Crystal record: Gd3Co2Zn (P4/mmm)

Gd3Co2Zn was modelled from Y3Co2Zn (P4/mmm) by replacing Y by Lu, then replacing Lu by Gd.

Method
The geometry is from PBEsol (420 eV cutoff) under symmetry constraints. Values from the hybrid HSE06 and the machine-learned potential PET-OMat-S follow a separate relaxation.

Computing times, on virtual CPUs of a shared Intel Xeon server
Method | k-points | One run
PBEsol | 11×11×4 | 2.3 min on 1 CPU
r2SCAN | 11×11×4 | 3.2 min on 1 CPU
HSE06 | 9×9×3 | 60 s on 12 CPUs
HISS | 9×9×3 | 83 s on 12 CPUs
PET-OMat-S | n/a | under 1 s on 1 CPU
PBEsol+DMFT (w2dynamics) | 12×12×4 | not given
One run is the wall time to compute the 6-atom cell from scratch, at fixed geometry with those k-points, plus any analysis of its bands, orbitals and charges, which differs between methods. DMFT's k-points and times are for primitive cells, which can have fewer atoms, and one run covers its bands and all the iterations of its loop.

PBEsol: Without U the 4f levels lie too near the Fermi level. HSE06: An open 4f shell can settle in one of several states, which need not be the lowest. HSE06 tends to make a metal's bands too wide and its moments too large, so a GGA is often nearer to measurement. The density of states is a broadened average over interpolated bands, and can be 20% or more from the value at the Fermi level itself. Bulk Gd3Co2Zn was computed with parallel spins. At its relaxed geometry under PBEsol, the lower of two antiparallel starts ends within 15 meV per magnetic atom, so the true order is left open.

Structure
The crystal is tetragonal (P4/mmm). Its primitive cell in POSCAR format:
Gd3Co2Zn
1.0
3.3564 0 0
0 3.3564 0
0 0 10.3788
Co Zn Gd
2 1 3
Direct
0.5 0.5 0.1614
0.5 0.5 0.8386
0.5 0.5 0.5
0 0 0
0 0 0.3145
0 0 0.6855

Stability
At 0 K, PBEsol finds no imaginary vibration at the zone centre.

Properties
Property | Method and value
Formation energy (eV/atom) | HSE06 gives −0.195, PET-OMat-S gives −0.191
Spin moment per atom (μB) | HSE06 gives 3.90
Volume per atom (Å³) | HSE06 gives 22.16, PET-OMat-S gives 20.92
Bulk modulus (GPa) | PET-OMat-S gives 58
Density of states at E_F (states/eV per atom) | HSE06 gives 0.56
Shear modulus (GPa) | PET-OMat-S gives 30

r2SCAN in a DFT program disagrees on the formation energy, giving −0.066 eV/atom. Dynamical mean-field theory (PBEsol+DMFT in w2dynamics; U = 7.3 eV and J = 0.88 eV on Co d; no 4f states) describes the paramagnet at 600 K. Such results depend on U and J. The paramagnet is a Fermi liquid. It has a mass enhancement of 1.7 and no large unscreened d moment.